Relaxed structures: ReSTe

Films of ReSTe with (001) faces were cut to different thicknesses. Each has the bulk's composition, and bare surfaces. The in-plane lattice was held at the bulk's, and all atoms relaxed.

The (001) surface of ReSTe (F-43m), 15.3 Å film, relaxed in PBE (Quantum ESPRESSO):
36
Lattice="7.2071 0 0 0 7.2071 0 0 0 25.8035" pbc="T T F"
Te 0 2.017 6.184
Te 0 5.19 6.184
S 3.604 1.793 6.477
S 3.604 5.414 6.477
Re 2.188 3.604 6.892
Re 5.019 3.604 6.892
Re 3.604 2.195 8.822
Re 3.604 5.012 8.822
Te 1.829 0 9.1
Te 5.378 0 9.1
S 1.756 3.604 9.134
S 5.451 3.604 9.134
S 0 1.848 11.583
Te 3.604 1.755 11.625
S 0 5.359 11.583
Te 3.604 5.453 11.625
Re 1.4 0 11.919
Re 5.807 0 11.919
Re 0 1.4 13.885
Re 0 5.807 13.885
S 1.848 0 14.221
S 5.359 0 14.221
Te 1.755 3.604 14.178
Te 5.453 3.604 14.178
Te 0 1.829 16.704
S 3.604 1.756 16.669
Te 0 5.378 16.704
S 3.604 5.451 16.669
Re 2.195 3.604 16.981
Re 5.012 3.604 16.981
Re 3.604 2.188 18.912
Re 3.604 5.019 18.912
S 1.793 3.604 19.327
S 5.414 3.604 19.327
Te 2.017 0 19.62
Te 5.19 0 19.62
